Tetragonal Zr4FeIr3 from first principles

This crystal was derived from Hf4FeIr3 (I4/mmm) by replacing Hf by Zr.

Method
We optimised the atoms and lattice with plane-wave PBEsol in our DFT code, keeping the symmetry. For comparison we relaxed it with the hybrid HSE06 (our DFT code), the machine-learned potential SevenNet-0 and r2SCAN (our DFT code).

Computing times, on virtual CPUs of a shared AMD EPYC server
Method | k-points | One run
PBEsol (our DFT code) | 8×8×8 | 88 s on 1 CPU
r2SCAN (our DFT code) | 8×8×8 | 64 s on 1 CPU
HSE06 (our DFT code) | 7×7×7 | 61 s on 12 CPUs
SevenNet-0 | n/a | under 1 s on 1 CPU
PBEsol+DMFT (w2dynamics) | 8×8×8 | not given
One run is the wall time to compute the 8-atom cell from scratch, at fixed geometry with those k-points, plus any analysis of its bands, orbitals and charges, which differs between methods. DMFT's k-points and times are for primitive cells, which can have fewer atoms, and one run covers its bands and all the iterations of its loop.

HSE06 tends to make a metal's bands too wide and its moments too large, so a GGA is often nearer to measurement. The density of states is a broadened average over interpolated bands, and can be 20% or more from the value at the Fermi level itself. Bulk Zr4FeIr3 was computed with parallel spins. At its relaxed geometry under PBEsol, the lower of two antiparallel starts ends within 15 meV per magnetic atom, so the true order is left open.

Structure
data_Zr4FeIr3
_symmetry_space_group_name_H-M 'I4/mmm'
_symmetry_Int_Tables_number 139
_cell_length_a 4.615
_cell_length_b 4.615
_cell_length_c 12.825
_cell_angle_alpha 90
_cell_angle_beta 90
_cell_angle_gamma 90
loop_
_atom_site_label
_atom_site_fract_x
_atom_site_fract_y
_atom_site_fract_z
Fe1 0 0 0
Zr1 0 0.5 0.1237
Ir1 0 0 0.5
Ir2 0 0 0.244

Properties
Property | PBEsol | HSE06 | SevenNet-0 | r2SCAN
Formation energy (eV/atom) | −0.658 | −0.770 | −0.662 | −0.724
Spin moment per atom (μB) | 0.20 | 0.27 | n/a | 0.25
Volume per atom (Å³) | 17.07 | 17.50 | 17.81 | 17.60
Bulk modulus (GPa) | 190 | n/a | n/a | 181
Density of states at E_F (states/eV per atom) | 0.74 | 0.36 | n/a | 0.60
Shear modulus (GPa) | 42 | n/a | n/a | 49

It has no band gap in PBEsol, and the states at the Fermi level are mainly Zr d and Ir d. It has none in HSE06 either. r2SCAN-L in the program VASP has no result, as it failed a test of convergence. Dynamical mean-field theory (PBEsol+DMFT in w2dynamics; U = 6.6 eV and J = 0.82 eV on Fe d) describes the paramagnet at 600 K. Such results depend on U and J. The paramagnet is a bad metal, in which d electrons of Fe scatter too strongly to form quasiparticles, so it has no mass enhancement. It has unscreened d moments of up to 1.5 μB.

Stability
At 0 K, PBEsol finds no imaginary vibration at the zone centre, though SevenNet-0 finds almost no stiffness against one strain.